Orthorhombic CaHgGe from first principles

CaHgGe was derived from CaZnGe (P63mc) by replacing Zn by Hg, then relaxing it anew from a structure of space group Pnma.

How was it computed?
Structure relaxed by r2SCAN in the program VASP. Relaxed separately: PBEsol (VASP) and the machine-learned potential PET-MAD-S 1.6.

Computing times, on virtual CPUs of a shared Intel Xeon server
Method | k-points | One run
r2SCAN (VASP) | 5×8×4 | 5.2 min on 8 CPUs
PBEsol (VASP) | 5×8×4 | 2.8 min on 4 CPUs
MS1 (VASP) | 5×8×4 | 8.3 min on 4 CPUs
SCAN (VASP) | 5×8×4 | 16 min on 2 CPUs
HSE06 (VASP) | 6×8×4 | 2 h on 16 CPUs
PET-MAD-S 1.6 | n/a | under 1 s on 1 CPU
One run is the wall time to compute the 12-atom cell from scratch, at fixed geometry with those k-points, plus any analysis of its bands, orbitals and charges, which differs between methods. HSE06 (VASP) takes its exact exchange from every second k-point along each axis.

Optical values are for the mean permittivity over polarisations, from direct transitions, broadened by 0.1 eV or more, and lack excitons, local fields and phonons. They have a k-mesh of their own (8×12×6), which can leave them a few per cent off. Free electrons have Gaussian fillings of 0.2 eV here, and an assumed damping of 0.1 eV. In tests on known metals, the reflectance of orange or red light was typically 5 points off, but up to 30 in coloured ones such as copper and gold. In tests on known crystals, the index and extinction at 193 nm were typically 0.1 off, and at times 0.6.

Where are the atoms?
The crystal is orthorhombic (Pnma). Its primitive cell in POSCAR format:
CaHgGe
1.0
7.5799 0 0
0 4.5049 0
0 0 8.1887
Ca Hg Ge
4 4 4
Direct
0.5121 0.25 0.6969
0.4879 0.75 0.3031
0.9879 0.75 0.1969
0.0121 0.25 0.8031
0.6727 0.25 0.0743
0.3273 0.75 0.9257
0.8273 0.75 0.5743
0.1727 0.25 0.4257
0.7671 0.25 0.3971
0.2329 0.75 0.6029
0.7329 0.75 0.8971
0.2671 0.25 0.1029

What does the calculation predict?
Property | r2SCAN | PBEsol | PET-MAD-S 1.6
Formation energy (eV/atom) | −0.507 | −0.532 | −0.502
Volume per atom (Å³) | 23.30 | 22.59 | 23.30
Reflectance at 589 nm (%) | 58.7 | 59.9 | n/a
Refractive index at 589 nm | 4.26 | 4.15 | n/a
Extinction coefficient at 193 nm | 1.78 | 1.90 | n/a
Bulk modulus (GPa) | n/a | n/a | 53

It has no band gap in r2SCAN. It has none in HSE06 either.

What is known of its stability?
At 0 K, PET-MAD-S 1.6 finds no imaginary vibration in a supercell of 24 atoms. In r2SCAN another structure, of space group P63mc, lies 38 meV/atom lower.